Computed properties of Ta3W2C5 (R-3m)

The starting structure is that of TaC (Fm-3m), with 2/5 of the Ta replaced by W in one ordered arrangement.

How was it computed?
VASP relaxed the cell in PBEsol, with PBE PAW potentials (C, Ta_pv, W_sv), a 520 eV cutoff, Gaussian smearing of 0.1 eV. A copy was also relaxed with the machine-learned potential PET-OMat-S.

Computing times, on virtual CPUs of a shared Intel Xeon server
Method | k-points | One run
PBEsol (VASP) | 11×11×11 | 3.3 min on 2 CPUs
r2SCAN+rVV10 (VASP) | 11×11×11 | 2.2 min on 12 CPUs
PET-OMat-S | n/a | under 1 s on 1 CPU
One run is the wall time to compute the 10-atom cell from scratch, at fixed geometry with those k-points, plus any analysis of its bands, orbitals and charges, which differs between methods.

A machine-learned potential finds that this structure, once disturbed, distorts and gains at least 9 meV per atom. The formation energy's elemental references include diamond-cubic C. The density of states is a broadened average over interpolated bands, and can be 20% or more from the value at the Fermi level itself. The k-mesh alone can make changes of about 3% in the density of states, so its trend here is hardly resolved.

Where are the atoms?
Trigonal, R-3m (No. 166, hexagonal axes), with a = 3.114 Å, c = 38.165 Å
C 6c (0, 0, 0.2007), 6c (0, 0, 0.3984), 3a (0, 0, 0)
Ta 6c (0, 0, 0.0988), 3b (0, 0, 1/2)
W 6c (0, 0, 0.2996)

What does the calculation predict?
Property | Method and value
Formation energy (eV/atom) | PBEsol gives −0.321, PET-OMat-S gives −0.272
Volume per atom (Å³) | PBEsol gives 10.68, PET-OMat-S gives 10.93
Bulk modulus (GPa) | PET-OMat-S gives 331
Density of states at E_F (states/eV per atom) | PBEsol gives 0.33
Highest phonon at Γ (cm⁻¹) | PBEsol gives 691, PET-OMat-S gives 657

It has no band gap in PBEsol, and the states at the Fermi level are mainly W d and Ta d.

What has been measured?
A sample of this composition has been made, with a cell that fits Fm-3m (Demirskyi et al., 2023).

What is known of its stability?
At 0 K, PBEsol finds no imaginary vibration at the zone centre, though PET-OMat-S finds it unstable, with imaginary vibration in a supercell of 40 atoms (down to 109i cm⁻¹).